Crystal record: CaLaCu (Cmcm)

This crystal was derived from CaLaNi (Cmcm) by replacing Ni by Cu.

Method
The geometry is from r2SCAN (500 eV cutoff) under symmetry constraints. Values from the hybrid HSE06, PBEsol and the machine-learned potential SevenNet-l3i5 follow a separate relaxation.

Computing times, on virtual CPUs of a shared AMD EPYC server
Method | k-points | One run
r2SCAN | 9×9×9 | 2.3 min on 1 CPU
PBEsol | 9×9×9 | 81 s on 1 CPU
r2SCAN+rVV10 | 9×9×9 | 93 s on 1 CPU
HSE06 | 7×7×7 | 92 s on 8 CPUs
SevenNet-l3i5 | n/a | under 1 s on 1 CPU
One run is the wall time to compute the 6-atom cell from scratch, at fixed geometry with those k-points, plus any analysis of its bands, orbitals and charges, which differs between methods.

HSE06 tends to make a metal's bands too wide and its moments too large, so a GGA is often nearer to measurement. The density of states is a broadened average over interpolated bands, and can be 20% or more from the value at the Fermi level itself.

Structure
The crystal is orthorhombic (Cmcm). Its primitive cell in JSON:
{"lattice_angstrom": [[3.8998, 0.0, 0.0], [0.0, 0.0, 4.4567], [1.9499, -10.6943, 0.0]], "species": ["Ca", "Ca", "Cu", "Cu", "La", "La"], "fractional": [[0.1922, 0.75, 0.6156], [0.8078, 0.25, 0.3844], [0.0348, 0.75, 0.9305], [0.9652, 0.25, 0.0695], [0.4268, 0.75, 0.1464], [0.5732, 0.25, 0.8536]]}

Properties
Property | Method and value
Formation energy (eV/atom) | r2SCAN gives −0.092, HSE06 gives −0.102, PBEsol gives −0.068, SevenNet-l3i5 gives −0.149
Volume per atom (Å³) | r2SCAN gives 30.98, HSE06 gives 31.61, PBEsol gives 29.20, SevenNet-l3i5 gives 30.36
Bulk modulus (GPa) | PBEsol gives 28, SevenNet-l3i5 gives 32
Density of states at E_F (states/eV per atom) | r2SCAN gives 0.94, HSE06 gives 0.74, PBEsol gives 1.09
Shear modulus (GPa) | PBEsol gives 12, SevenNet-l3i5 gives 9
Debye temperature from elasticity (K) | PBEsol gives 173, SevenNet-l3i5 gives 156

It has no band gap in r2SCAN. It has none in HSE06 either.

Stability
At 0 K, r2SCAN finds no imaginary vibration at the zone centre.